Relaxed structures: HfZrSbAs

Films of HfZrSbAs with (11-20) faces were cut to different thicknesses. Each has the bulk's composition, and bare surfaces. The in-plane lattice was held at the bulk's, and all atoms relaxed.

HfZrSbAs (P-3m1), relaxed in PBEsol:
{"group": "P-3m1", "cell": {"a": 3.87, "c": 13.189}, "sites": [["As", "1a", 0, 0, 0], ["As", "1b", 0, 0, 0.5], ["Hf", "2d", "1/3", "2/3", 0.1066], ["Sb", "2d", "1/3", "2/3", 0.7524], ["Zr", "2d", "1/3", "2/3", 0.392]]}

The (11-20) surface of HfZrSbAs (P-3m1), 3.9 Å film, relaxed in r2SCAN:
16
Lattice="13.2514 0 0 0 6.7877 0 0 0 14.9352" pbc="T T F"
Sb 3.253 0.001 5.871
Sb 9.998 6.787 5.871
As 0 3.394 6.309
As 6.626 3.394 6.338
Hf 1.624 1.697 7.468
Zr 4.955 1.697 7.468
Zr 8.296 1.697 7.467
Hf 11.628 1.697 7.467
Hf 1.624 5.091 7.467
Zr 4.955 5.091 7.467
Zr 8.296 5.09 7.468
Hf 11.628 5.09 7.468
As 0 0 8.626
As 6.626 0 8.597
Sb 3.253 3.395 9.064
Sb 9.998 3.393 9.064

The (11-20) surface of HfZrSbAs (P-3m1), 3.9 Å film, relaxed in PBEsol:
16
Lattice="13.1892 0 0 0 6.7036 0 0 0 14.9352" pbc="T T F"
Sb 3.244 0.003 5.863
Sb 9.945 6.701 5.863
As 0 3.352 6.31
As 6.595 3.352 6.347
Hf 1.626 1.677 7.469
Zr 4.925 1.677 7.469
Zr 8.265 1.675 7.466
Hf 11.563 1.675 7.466
Hf 1.626 5.029 7.466
Zr 4.925 5.029 7.466
Zr 8.265 5.026 7.469
Hf 11.563 5.026 7.469
As 0 0 8.625
As 6.595 0 8.588
Sb 9.945 3.349 9.072
Sb 3.244 3.355 9.072

The (11-20) surface of HfZrSbAs (P-3m1), 5.8 Å film, relaxed in r2SCAN:
24
Lattice="13.2514 0 0 0 6.7877 0 0 0 16.8703" pbc="T T F"
Sb 3.256 0.877 6.226
Sb 9.996 5.911 6.226
As 0 3.394 6.391
As 6.626 3.394 6.389
Zr 8.084 1.239 6.739
Zr 5.168 5.548 6.739
Hf 11.81 1.265 6.795
Hf 1.441 5.522 6.795
As 0 0 8.435
As 6.626 0 8.435
Hf 1.493 2.097 8.435
Zr 5.096 2.078 8.435
Sb 9.938 2.479 8.435
Sb 3.314 4.309 8.435
Zr 8.156 4.71 8.435
Hf 11.759 4.691 8.435
Zr 8.084 1.239 10.131
Hf 11.81 1.265 10.075
Hf 1.441 5.522 10.075
Zr 5.168 5.548 10.131
As 0 3.394 10.479
As 6.626 3.394 10.481
Sb 3.256 0.877 10.644
Sb 9.996 5.911 10.644

The (11-20) surface of HfZrSbAs (P-3m1), 5.8 Å film, relaxed in PBEsol:
24
Lattice="13.1892 0 0 0 6.7036 0 0 0 16.8703" pbc="T T F"
Sb 3.249 0.904 6.298
Sb 9.94 5.799 6.298
As 0 3.352 6.373
As 6.595 3.352 6.379
Zr 8.026 1.199 6.726
Zr 5.163 5.505 6.726
Hf 11.767 1.227 6.78
Hf 1.423 5.476 6.78
As 0 0 8.435
As 6.595 0 8.435
Hf 1.469 2.113 8.435
Zr 5.093 2.091 8.435
Sb 9.884 2.393 8.435
Sb 3.306 4.31 8.435
Zr 8.096 4.612 8.435
Hf 11.721 4.59 8.435
Zr 8.026 1.199 10.144
Hf 11.767 1.227 10.09
Hf 1.423 5.476 10.09
Zr 5.163 5.505 10.144
As 0 3.352 10.497
As 6.595 3.352 10.492
Sb 3.249 0.904 10.572
Sb 9.94 5.799 10.572

The (11-20) surface of HfZrSbAs (P-3m1), 7.7 Å film, relaxed in r2SCAN:
32
Lattice="13.2514 0 0 0 6.7877 0 0 0 18.8055" pbc="T T F"
Sb 3.255 0.821 6.232
Sb 9.996 5.967 6.232
As 0 3.394 6.283
As 6.626 3.394 6.25
Zr 8.029 1.226 6.819
Zr 5.222 5.562 6.819
Hf 11.886 1.216 6.892
Hf 1.365 5.572 6.892
Hf 1.49 2.169 8.24
Zr 5.139 2.196 8.246
Zr 8.113 4.592 8.246
Hf 11.761 4.618 8.24
Sb 9.958 2.354 8.523
Sb 3.293 4.434 8.523
As 6.626 0 8.627
As 0 0 8.694
As 0 3.394 10.111
As 6.626 3.394 10.179
Sb 3.293 1.04 10.282
Sb 9.958 5.748 10.282
Zr 8.113 1.198 10.559
Hf 11.761 1.224 10.566
Hf 1.49 5.563 10.566
Zr 5.139 5.59 10.559
Hf 1.365 2.178 11.914
Hf 11.886 4.61 11.914
Zr 5.222 2.168 11.987
Zr 8.029 4.62 11.987
As 0 0 12.523
As 6.626 0 12.555
Sb 9.996 2.573 12.573
Sb 3.255 4.215 12.573

The (11-20) surface of HfZrSbAs (P-3m1), 7.7 Å film, relaxed in PBEsol:
32
Lattice="13.1892 0 0 0 6.7036 0 0 0 18.8055" pbc="T T F"
Sb 3.254 0.836 6.31
As 0 3.352 6.274
As 6.595 3.352 6.259
Sb 9.935 5.868 6.31
Zr 7.983 1.197 6.837
Zr 5.206 5.506 6.837
Hf 11.841 1.185 6.902
Hf 1.348 5.518 6.902
Hf 1.474 2.163 8.246
Hf 11.716 4.541 8.246
Zr 5.124 2.187 8.264
Zr 8.065 4.516 8.264
Sb 9.908 2.303 8.543
Sb 3.281 4.401 8.543
As 6.595 0 8.638
As 0 0 8.709
As 0 3.352 10.096
As 6.595 3.352 10.167
Sb 3.281 1.049 10.262
Sb 9.908 5.655 10.262
Zr 8.065 1.164 10.542
Zr 5.124 5.539 10.542
Hf 11.716 1.189 10.559
Hf 1.474 5.514 10.559
Hf 1.348 2.166 11.904
Hf 11.841 4.537 11.904
Zr 5.206 2.154 11.969
Zr 7.983 4.549 11.969
As 0 0 12.531
As 6.595 0 12.546
Sb 9.935 2.516 12.496
Sb 3.254 4.187 12.496

The (11-20) surface of HfZrSbAs (P-3m1), 9.7 Å film, relaxed in r2SCAN:
40
Lattice="13.2514 0 0 0 6.7877 0 0 0 20.7407" pbc="T T F"
Sb 3.247 0.876 6.201
Sb 10.004 5.912 6.201
As 0 3.394 6.314
As 6.626 3.394 6.268
Zr 8.073 1.24 6.723
Zr 5.178 5.548 6.723
Hf 11.838 1.244 6.806
Hf 1.413 5.544 6.806
Zr 5.143 2.145 8.246
Zr 8.108 4.642 8.246
Hf 1.478 2.144 8.258
Hf 11.773 4.644 8.258
As 6.626 0 8.447
As 0 0 8.518
Sb 9.948 2.38 8.484
Sb 3.303 4.407 8.484
Sb 3.288 1.126 10.37
Zr 8.039 1.1 10.37
Hf 11.825 1.146 10.37
As 0 3.394 10.37
As 6.626 3.394 10.37
Hf 1.427 5.642 10.37
Zr 5.212 5.687 10.37
Sb 9.963 5.662 10.37
As 0 0 12.223
As 6.626 0 12.293
Sb 9.948 2.38 12.256
Sb 3.303 4.407 12.256
Hf 1.478 2.144 12.483
Zr 5.143 2.145 12.495
Zr 8.108 4.642 12.495
Hf 11.773 4.644 12.483
Hf 11.838 1.244 13.934
Hf 1.413 5.544 13.934
Zr 8.073 1.24 14.018
Zr 5.178 5.548 14.018
As 0 3.394 14.426
Sb 3.247 0.876 14.54
As 6.626 3.394 14.473
Sb 10.004 5.912 14.54

The (11-20) surface of HfZrSbAs (P-3m1), 9.7 Å film, relaxed in PBEsol:
40
Lattice="13.1892 0 0 0 6.7036 0 0 0 20.7407" pbc="T T F"
Sb 3.241 0.903 6.312
As 0 3.352 6.331
As 6.595 3.352 6.294
Sb 9.948 5.801 6.312
Zr 8.049 1.222 6.751
Hf 11.767 1.222 6.826
Hf 1.422 5.481 6.826
Zr 5.14 5.482 6.751
Hf 1.449 2.161 8.323
Zr 5.142 2.159 8.307
Zr 8.047 4.544 8.307
Hf 11.74 4.542 8.323
As 0 0 8.521
As 6.595 0 8.451
Sb 9.895 2.331 8.527
Sb 3.294 4.373 8.527
Sb 3.278 1.127 10.37
Zr 7.988 1.085 10.37
Hf 11.779 1.128 10.37
As 0 3.352 10.37
As 6.595 3.352 10.37
Hf 1.41 5.575 10.37
Zr 5.201 5.619 10.37
Sb 9.911 5.577 10.37
As 0 0 12.219
Sb 9.895 2.331 12.214
Sb 3.294 4.373 12.214
As 6.595 0 12.289
Hf 1.449 2.161 12.418
Zr 5.142 2.159 12.434
Zr 8.047 4.544 12.434
Hf 11.74 4.542 12.418
Hf 11.767 1.222 13.914
Hf 1.422 5.481 13.914
Zr 8.049 1.222 13.99
Zr 5.14 5.482 13.99
Sb 3.241 0.903 14.428
As 0 3.352 14.409
As 6.595 3.352 14.446
Sb 9.948 5.801 14.428
